Relaxed structures: ZrTi4N2

In ZrTi4N2, one Ti atom in 16 (site 2 of 2) was replaced by Fe or W. All runs used one cell of 28 atoms, in which the atoms and the lattice relaxed.

ZrTi4N2 (R-3m), relaxed in r2SCAN+rVV10:
{"group": "R-3m", "cell": {"a": 2.997, "c": 37.22}, "sites": [["N", "6c", 0, 0, 0.2313], ["Ti", "6c", 0, 0, 0.1338], ["Ti", "6c", 0, 0, 0.4053], ["Zr", "3a", 0, 0, 0]]}

Fe substituting for Ti (site 2 of 2) in ZrTi4N2 (R-3m), 1 in 16, spin-polarized, relaxed in r2SCAN:
{"group": "R3m", "cell": {"a": 5.997, "c": 37.197}, "sites": [["Fe", "3a", 0, 0, 0.4044], ["N", "3a", 0, 0, 0.2314], ["N", "3a", 0, 0, 0.7678], ["N", "9b", 0.0003, 0.5001, 0.2313], ["N", "9b", 0.0025, 0.5013, 0.7689], ["Ti", "3a", 0, 0, 0.1347], ["Ti", "3a", 0, 0, 0.5956], ["Ti", "3a", 0, 0, 0.8659], ["Ti", "9b", 0.002, 0.501, 0.1326], ["Ti", "9b", 0.1669, 0.3338, 0.2], ["Ti", "9b", 0.1669, 0.3338, 0.9282], ["Ti", "9b", 0.1694, 0.3387, 0.7384], ["Zr", "3a", 0, 0, 0.9991], ["Zr", "9b", 0.0021, 0.501, 0.0009]]}

Fe substituting for Ti (site 2 of 2) in ZrTi4N2 (R-3m), 1 in 16, spin-polarized, relaxed in PBEsol:
{"group": "R3m", "cell": {"a": 5.943, "c": 36.704}, "sites": [["Fe", "3a", 0, 0, 0.0906], ["N", "3a", 0, 0, 0.2687], ["N", "3a", 0, 0, 0.7323], ["N", "9b", 0.1669, 0.3338, 0.602], ["N", "9b", 0.1687, 0.3374, 0.065], ["Ti", "3a", 0, 0, 0.3659], ["Ti", "3a", 0, 0, 0.6345], ["Ti", "3a", 0, 0, 0.9042], ["Ti", "9b", 0.0006, 0.5003, 0.6336], ["Ti", "9b", 0.001, 0.5005, 0.9052], ["Ti", "9b", 0.0029, 0.5015, 0.0955], ["Ti", "9b", 0.168, 0.3361, 0.701], ["Zr", "3a", 0, 0, 0.5022], ["Zr", "9b", 0.1688, 0.3377, 0.8315]]}

Fe substituting for Ti (site 2 of 2) in ZrTi4N2 (R-3m), 1 in 16, spin-polarized, relaxed in r2SCAN+rVV10:
{"group": "R3m", "cell": {"a": 5.982, "c": 37.085}, "sites": [["Fe", "3a", 0, 0, 0.5956], ["N", "3a", 0, 0, 0.2323], ["N", "3a", 0, 0, 0.7686], ["N", "9b", 0.1668, 0.3336, 0.102], ["N", "9b", 0.1679, 0.3358, 0.5646], ["Ti", "3a", 0, 0, 0.1342], ["Ti", "3a", 0, 0, 0.4042], ["Ti", "3a", 0, 0, 0.8653], ["Ti", "9b", 0.0005, 0.5003, 0.4049], ["Ti", "9b", 0.0006, 0.5003, 0.1334], ["Ti", "9b", 0.0052, 0.5026, 0.5951], ["Ti", "9b", 0.1676, 0.3352, 0.2007], ["Zr", "3a", 0, 0, 0.001], ["Zr", "9b", 0.1678, 0.3357, 0.3323]]}

W substituting for Ti (site 2 of 2) in ZrTi4N2 (R-3m), 1 in 16, relaxed in r2SCAN:
{"group": "R3m", "cell": {"a": 6.005, "c": 37.211}, "sites": [["N", "3a", 0, 0, 0.2688], ["N", "3a", 0, 0, 0.7318], ["N", "9b", 0.167, 0.334, 0.6018], ["N", "9b", 0.1684, 0.3368, 0.0644], ["Ti", "3a", 0, 0, 0.3667], ["Ti", "3a", 0, 0, 0.6343], ["Ti", "3a", 0, 0, 0.9046], ["Ti", "9b", 0.0009, 0.5004, 0.6335], ["Ti", "9b", 0.0015, 0.5008, 0.3662], ["Ti", "9b", 0.1669, 0.3338, 0.2387], ["Ti", "9b", 0.1676, 0.3352, 0.4288], ["W", "3a", 0, 0, 0.0953], ["Zr", "3a", 0, 0, 0.5013], ["Zr", "9b", 0.1678, 0.3356, 0.8322]]}

W substituting for Ti (site 2 of 2) in ZrTi4N2 (R-3m), 1 in 16, relaxed in PBEsol:
{"group": "R3m", "cell": {"a": 5.963, "c": 36.867}, "sites": [["N", "3a", 0, 0, 0.2316], ["N", "3a", 0, 0, 0.7688], ["N", "9b", 0.1669, 0.3337, 0.1019], ["N", "9b", 0.1685, 0.3371, 0.5645], ["Ti", "3a", 0, 0, 0.134], ["Ti", "3a", 0, 0, 0.4048], ["Ti", "3a", 0, 0, 0.8667], ["Ti", "9b", 0.0004, 0.5002, 0.1335], ["Ti", "9b", 0.0009, 0.5005, 0.8664], ["Ti", "9b", 0.1668, 0.3337, 0.7387], ["Ti", "9b", 0.1678, 0.3356, 0.9287], ["W", "3a", 0, 0, 0.5952], ["Zr", "3a", 0, 0, 0.0012], ["Zr", "9b", 0.1677, 0.3354, 0.3323]]}

W substituting for Ti (site 2 of 2) in ZrTi4N2 (R-3m), 1 in 16, relaxed in r2SCAN+rVV10:
{"group": "R3m", "cell": {"a": 5.99, "c": 37.107}, "sites": [["N", "3a", 0, 0, 0.2688], ["N", "3a", 0, 0, 0.7319], ["N", "9b", 0.167, 0.3339, 0.6018], ["N", "9b", 0.1684, 0.3368, 0.0645], ["Ti", "3a", 0, 0, 0.3666], ["Ti", "3a", 0, 0, 0.6344], ["Ti", "3a", 0, 0, 0.9044], ["Ti", "9b", 0.0009, 0.5005, 0.6336], ["Ti", "9b", 0.0015, 0.5007, 0.3662], ["Ti", "9b", 0.1669, 0.3338, 0.2385], ["Ti", "9b", 0.1676, 0.3352, 0.4289], ["W", "3a", 0, 0, 0.0955], ["Zr", "3a", 0, 0, 0.5012], ["Zr", "9b", 0.1678, 0.3355, 0.8323]]}
